Relaxed structures: TiNb7

In TiNb7, one Nb atom in 28 (site 1 of 3) was replaced by Zr, Hf or W. All runs used one cell of 32 atoms, in which the atoms and the lattice relaxed.

TiNb7 (I4/mmm), relaxed in r2SCAN+SOC:
{"group": "I4/mmm", "cell": {"a": 4.67, "c": 13.133}, "sites": [["Nb", "2b", 0, 0, 0.5], ["Nb", "4e", 0, 0, 0.2475], ["Nb", "8g", 0, 0.5, 0.1261], ["Ti", "2a", 0, 0, 0]]}

Zr substituting for Nb (site 1 of 3) in TiNb7 (I4/mmm), 1 in 28, relaxed in r2SCAN:
{"group": "I4/mmm", "cell": {"a": 6.62, "c": 26.354}, "sites": [["Nb", "2b", 0, 0, 0.5], ["Nb", "4d", 0, 0.5, 0.25], ["Nb", "4e", 0, 0, 0.1267], ["Nb", "4e", 0, 0, 0.3731], ["Nb", "8g", 0, 0.5, 0.1244], ["Nb", "16m", 0.2449, 0.2449, 0.4353], ["Nb", "16m", 0.2491, 0.2491, 0.1874], ["Ti", "4c", 0, 0.5, 0], ["Ti", "4e", 0, 0, 0.2505], ["Zr", "2a", 0, 0, 0]]}

Zr substituting for Nb (site 1 of 3) in TiNb7 (I4/mmm), 1 in 28, relaxed in PBEsol:
{"group": "I4/mmm", "cell": {"a": 6.557, "c": 26.05}, "sites": [["Nb", "2b", 0, 0, 0.5], ["Nb", "4d", 0, 0.5, 0.25], ["Nb", "4e", 0, 0, 0.1266], ["Nb", "4e", 0, 0, 0.3733], ["Nb", "8g", 0, 0.5, 0.1244], ["Nb", "16m", 0.2457, 0.2457, 0.4357], ["Nb", "16m", 0.2493, 0.2493, 0.1876], ["Ti", "4c", 0, 0.5, 0], ["Ti", "4e", 0, 0, 0.2503], ["Zr", "2a", 0, 0, 0]]}

Zr substituting for Nb (site 1 of 3) in TiNb7 (I4/mmm), 1 in 28, relaxed in r2SCAN+SOC:
{"group": "I4/mmm", "cell": {"a": 6.621, "c": 26.355}, "sites": [["Nb", "2b", 0, 0, 0.5], ["Nb", "4d", 0, 0.5, 0.25], ["Nb", "4e", 0, 0, 0.1267], ["Nb", "4e", 0, 0, 0.3731], ["Nb", "8g", 0, 0.5, 0.1244], ["Nb", "16m", 0.2449, 0.2449, 0.4353], ["Nb", "16m", 0.2491, 0.2491, 0.1874], ["Ti", "4c", 0, 0.5, 0], ["Ti", "4e", 0, 0, 0.2505], ["Zr", "2a", 0, 0, 0]]}

Zr substituting for Nb (site 1 of 3) in TiNb7 (I4/mmm), 1 in 28, relaxed in HSE06:
{"group": "I4/mmm", "cell": {"a": 6.597, "c": 26.321}, "sites": [["Nb", "2b", 0, 0, 0.5], ["Nb", "4d", 0, 0.5, 0.25], ["Nb", "4e", 0, 0, 0.1274], ["Nb", "4e", 0, 0, 0.3728], ["Nb", "8g", 0, 0.5, 0.1244], ["Nb", "16m", 0.2435, 0.2435, 0.4347], ["Nb", "16m", 0.2484, 0.2484, 0.187], ["Ti", "4c", 0, 0.5, 0], ["Ti", "4e", 0, 0, 0.2508], ["Zr", "2a", 0, 0, 0]]}

Hf substituting for Nb (site 1 of 3) in TiNb7 (I4/mmm), 1 in 28, relaxed in r2SCAN:
{"group": "I4/mmm", "cell": {"a": 6.617, "c": 26.349}, "sites": [["Hf", "2a", 0, 0, 0], ["Nb", "2b", 0, 0, 0.5], ["Nb", "4d", 0, 0.5, 0.25], ["Nb", "4e", 0, 0, 0.1258], ["Nb", "4e", 0, 0, 0.3729], ["Nb", "8g", 0, 0.5, 0.1244], ["Nb", "16m", 0.245, 0.245, 0.4355], ["Nb", "16m", 0.2488, 0.2488, 0.1872], ["Ti", "4c", 0, 0.5, 0], ["Ti", "4e", 0, 0, 0.2507]]}

Hf substituting for Nb (site 1 of 3) in TiNb7 (I4/mmm), 1 in 28, relaxed in PBEsol:
{"group": "I4/mmm", "cell": {"a": 6.554, "c": 26.049}, "sites": [["Hf", "2a", 0, 0, 0], ["Nb", "2b", 0, 0, 0.5], ["Nb", "4d", 0, 0.5, 0.25], ["Nb", "4e", 0, 0, 0.1259], ["Nb", "4e", 0, 0, 0.3731], ["Nb", "8g", 0, 0.5, 0.1244], ["Nb", "16m", 0.2456, 0.2456, 0.4358], ["Nb", "16m", 0.249, 0.249, 0.1875], ["Ti", "4c", 0, 0.5, 0], ["Ti", "4e", 0, 0, 0.2504]]}

Hf substituting for Nb (site 1 of 3) in TiNb7 (I4/mmm), 1 in 28, relaxed in r2SCAN+SOC:
{"group": "I4/mmm", "cell": {"a": 6.617, "c": 26.347}, "sites": [["Hf", "2a", 0, 0, 0], ["Nb", "2b", 0, 0, 0.5], ["Nb", "4d", 0, 0.5, 0.25], ["Nb", "4e", 0, 0, 0.1257], ["Nb", "4e", 0, 0, 0.3728], ["Nb", "8g", 0, 0.5, 0.1244], ["Nb", "16m", 0.245, 0.245, 0.4355], ["Nb", "16m", 0.2488, 0.2488, 0.1872], ["Ti", "4c", 0, 0.5, 0], ["Ti", "4e", 0, 0, 0.2507]]}

Hf substituting for Nb (site 1 of 3) in TiNb7 (I4/mmm), 1 in 28, relaxed in HSE06:
{"group": "I4/mmm", "cell": {"a": 6.594, "c": 26.324}, "sites": [["Hf", "2a", 0, 0, 0], ["Nb", "2b", 0, 0, 0.5], ["Nb", "4d", 0, 0.5, 0.25], ["Nb", "4e", 0, 0, 0.1264], ["Nb", "4e", 0, 0, 0.3724], ["Nb", "8g", 0, 0.5, 0.1244], ["Nb", "16m", 0.2435, 0.2435, 0.4348], ["Nb", "16m", 0.2482, 0.2482, 0.1869], ["Ti", "4c", 0, 0.5, 0], ["Ti", "4e", 0, 0, 0.2513]]}

W substituting for Nb (site 1 of 3) in TiNb7 (I4/mmm), 1 in 28, relaxed in r2SCAN:
{"group": "I4/mmm", "cell": {"a": 6.594, "c": 26.218}, "sites": [["Nb", "2b", 0, 0, 0.5], ["Nb", "4d", 0, 0.5, 0.25], ["Nb", "4e", 0, 0, 0.1258], ["Nb", "4e", 0, 0, 0.3741], ["Nb", "8g", 0, 0.5, 0.1234], ["Nb", "16m", 0.247, 0.247, 0.062], ["Nb", "16m", 0.2497, 0.2497, 0.3134], ["Ti", "4c", 0, 0.5, 0], ["Ti", "4e", 0, 0, 0.2499], ["W", "2a", 0, 0, 0]]}

W substituting for Nb (site 1 of 3) in TiNb7 (I4/mmm), 1 in 28, relaxed in PBEsol:
{"group": "I4/mmm", "cell": {"a": 6.531, "c": 25.95}, "sites": [["Nb", "2b", 0, 0, 0.5], ["Nb", "4d", 0, 0.5, 0.25], ["Nb", "4e", 0, 0, 0.1258], ["Nb", "4e", 0, 0, 0.3741], ["Nb", "8g", 0, 0.5, 0.1236], ["Nb", "16m", 0.2475, 0.2475, 0.0619], ["Nb", "16m", 0.2498, 0.2498, 0.3132], ["Ti", "4c", 0, 0.5, 0], ["Ti", "4e", 0, 0, 0.2501], ["W", "2a", 0, 0, 0]]}

W substituting for Nb (site 1 of 3) in TiNb7 (I4/mmm), 1 in 28, relaxed in r2SCAN+SOC:
{"group": "I4/mmm", "cell": {"a": 6.596, "c": 26.203}, "sites": [["Nb", "2b", 0, 0, 0.5], ["Nb", "4d", 0, 0.5, 0.25], ["Nb", "4e", 0, 0, 0.1258], ["Nb", "4e", 0, 0, 0.3741], ["Nb", "8g", 0, 0.5, 0.1234], ["Nb", "16m", 0.2471, 0.2471, 0.062], ["Nb", "16m", 0.2497, 0.2497, 0.3134], ["Ti", "4c", 0, 0.5, 0], ["Ti", "4e", 0, 0, 0.2499], ["W", "2a", 0, 0, 0]]}

W substituting for Nb (site 1 of 3) in TiNb7 (I4/mmm), 1 in 28, relaxed in HSE06:
{"group": "I4/mmm", "cell": {"a": 6.571, "c": 26.153}, "sites": [["Nb", "2b", 0, 0, 0.5], ["Nb", "4d", 0, 0.5, 0.25], ["Nb", "4e", 0, 0, 0.1262], ["Nb", "4e", 0, 0, 0.3738], ["Nb", "8g", 0, 0.5, 0.1229], ["Nb", "16m", 0.2467, 0.2467, 0.0621], ["Nb", "16m", 0.2495, 0.2495, 0.3138], ["Ti", "4c", 0, 0.5, 0], ["Ti", "4e", 0, 0, 0.2497], ["W", "2a", 0, 0, 0]]}
